Tetragonal Sc2HfInC from first principles

The starting structure is a calculated one from the Alexandria database (agm001614366).

Structure relaxed by r2SCAN in our DFT code. Also run on that structure: RPA@r2SCAN (VASP). Relaxed separately: the hybrid HSE06 (our DFT code) and PBEsol (our DFT code).

Computing times, on virtual CPUs of a shared AMD EPYC server
Method | k-points | One run
r2SCAN (our DFT code) | 8×8×8 | 34 s on 1 CPU
r2SCAN (GPAW) | 8×8×8 | not given
PBEsol (our DFT code) | 8×8×8 | 23 s on 1 CPU
r2SCAN+SOC (our DFT code) | 8×8×8 | 96 s on 2 CPUs
HISS (our DFT code) | 7×7×7 | 34 s on 4 CPUs
HSE06 (our DFT code) | 7×7×7 | 36 s on 4 CPUs
RPA@r2SCAN (VASP) | n/a | not given
One run is the wall time to compute the 5-atom cell from scratch, at fixed geometry with those k-points, plus any analysis of its bands, orbitals and charges, which differs between methods. The RPA's time for a cell covers about twenty starts of its program, on the primitive cell and several k-meshes, which count as one run.

The formation energy's elemental references include diamond-cubic C. The RPA's numerical error is about 5 meV per atom in a crystal with a clear gap and 15 in one without, or at times three times that, so it doesn't resolve smaller differences. HSE06 tends to make a metal's bands too wide and its moments too large, so a GGA is often nearer to measurement. The density of states is a broadened average over interpolated bands, and can be 20% or more from the value at the Fermi level itself.

Property | r2SCAN | HSE06 | PBEsol | RPA@r2SCAN
Formation energy (eV/atom) | −0.773 | −0.746 | −0.682 | −0.673
Volume per atom (Å³) | 18.46 | 18.44 | 18.00 | n/a
Bulk modulus (GPa) | n/a | 121 | 122 | n/a
Density of states at E_F (states/eV per atom) | 0.39 | 0.32 | 0.40 | n/a
Shear modulus (GPa) | n/a | 100 | 95 | n/a
Debye temperature from elasticity (K) | n/a | 465 | 453 | n/a
Highest phonon at Γ (cm⁻¹) | n/a | 554 | 557 | n/a

It has no band gap in r2SCAN, and the states at the Fermi level are mainly Sc d and Hf d. It has none in HISS or HSE06 either.

At 0 K, PBEsol finds no imaginary vibration at the zone centre.

The crystal is tetragonal, P4/mmm (No. 123), with a = 4.523 Å, c = 4.512 Å. Its sites are C 1b (0, 0, 1/2); Sc 2e (0, 1/2, 1/2); In 1c (1/2, 1/2, 0); Hf 1a (0, 0, 0).